Tetragonal Ti4Cu3Ag from first principles

Ti4Cu3Ag was derived from TiAu (P4/mmm) by replacing Au by Cu, then replacing 25% of the Cu by Ag in an ordered pattern.

We optimised the atoms and lattice with plane-wave r2SCAN, keeping the symmetry. For comparison we relaxed it with the hybrid HSE06, PBEsol and the machine-learned potential SevenNet-0.

Computing times, on virtual CPUs of a shared AMD EPYC server
Method | k-points | One run
r2SCAN | 10×10×10 | 95 s on 1 CPU
PBEsol | 10×10×10 | 55 s on 1 CPU
r2SCAN+D3(BJ)-ATM+SOC | 10×10×10 | 1.8 min on 4 CPUs
HSE06 | 8×8×8 | 51 s on 8 CPUs
SevenNet-0 | n/a | under 1 s on 1 CPU
One run is the wall time to compute the 8-atom cell from scratch, at fixed geometry with those k-points, plus any analysis of its bands, orbitals and charges, which differs between methods.

HSE06 tends to make a metal's bands too wide and its moments too large, so a GGA is often nearer to measurement. The density of states is a broadened average over interpolated bands, and can be 20% or more from the value at the Fermi level itself.

The crystal is tetragonal (I4/mmm). Its primitive cell in extended XYZ format, in Å:
8
Lattice="2.7248 2.7248 3.9619 -2.7248 2.7248 -3.9619 -2.7248 -2.7248 3.9619" pbc="T T T"
Ti 0 0 0
Ti -2.725 0 0
Ti 0 0 3.962
Ti 0 2.725 0
Ag 1.362 1.362 1.981
Cu -1.362 1.362 1.981
Cu -1.362 -1.362 1.981
Cu -1.362 1.362 -1.981

Property | r2SCAN | HSE06 | PBEsol | SevenNet-0
Formation energy (eV/atom) | 0.033 | 0.131 | −0.010 | −0.009
Volume per atom (Å³) | 14.71 | 14.97 | 14.33 | 15.39
Bulk modulus (GPa) | n/a | n/a | 135 | n/a
Density of states within 0.4 eV of E_F (states/eV per atom) | 1.13 | 0.92 | 1.12 | n/a
Shear modulus (GPa) | n/a | n/a | 38 | n/a

It has no band gap in r2SCAN, and the states at the Fermi level are mainly Ti d. It has none in HSE06 either.

At 0 K, r2SCAN finds no imaginary vibration at the zone centre, though HSE06 finds it unstable against strain. In r2SCAN it is unstable against its elements.